Relaxed structures: InAs

The crystal structure of InAs was changed from P4/mmm to Cmc21, rocksalt or Cmcm. The composition was held, and the atoms and the lattice relaxed within each structure's symmetry.

InAs (P4/mmm), unstable to distortion according to a learned potential, relaxed in PBEsol (VASP):
{"group": "P4/mmm", "cell": {"a": 2.855, "c": 5.679}, "sites": [["As", "1b", 0, 0, 0.5], ["In", "1a", 0, 0, 0]]}

InAs (P4/mmm), unstable to distortion according to a learned potential, relaxed in PBE+D3 (CP2K):
{"group": "P4/mmm", "cell": {"a": 2.886, "c": 5.75}, "sites": [["As", "1b", 0, 0, 0.5], ["In", "1a", 0, 0, 0]]}

InAs (P63mc), relaxed in PBE+D3 (CP2K):
{"group": "P6_3mc", "cell": {"a": 4.341, "c": 7.139}, "sites": [["As", "2b", "1/3", "2/3", 0.6379], ["In", "2b", "1/3", "2/3", 0.0121]]}

InAs (Fm-3m), relaxed in PBE+D3 (CP2K):
{"group": "Fm-3m", "cell": {"a": 5.717}, "sites": [["As", "4b", 0, 0, 0.5], ["In", "4a", 0, 0, 0]]}

InAs (Cmcm), relaxed in PBEsol (VASP):
{"group": "Cmcm", "cell": {"a": 5.666, "b": 5.667, "c": 17.354}, "sites": [["As", "4c", 0, 0.4945, 0.25], ["As", "8f", 0, 0.0014, 0.073], ["In", "4c", 0, 0.0052, 0.75], ["In", "8f", 0, 0.4984, 0.5906]]}

InAs (Cmcm), relaxed in PBE+D3 (CP2K):
{"group": "Cmcm", "cell": {"a": 5.729, "b": 5.73, "c": 17.599}, "sites": [["As", "4c", 0, 0.4955, 0.25], ["As", "8f", 0, 0.0007, 0.0722], ["In", "4c", 0, 0.0043, 0.75], ["In", "8f", 0, 0.4991, 0.5911]]}
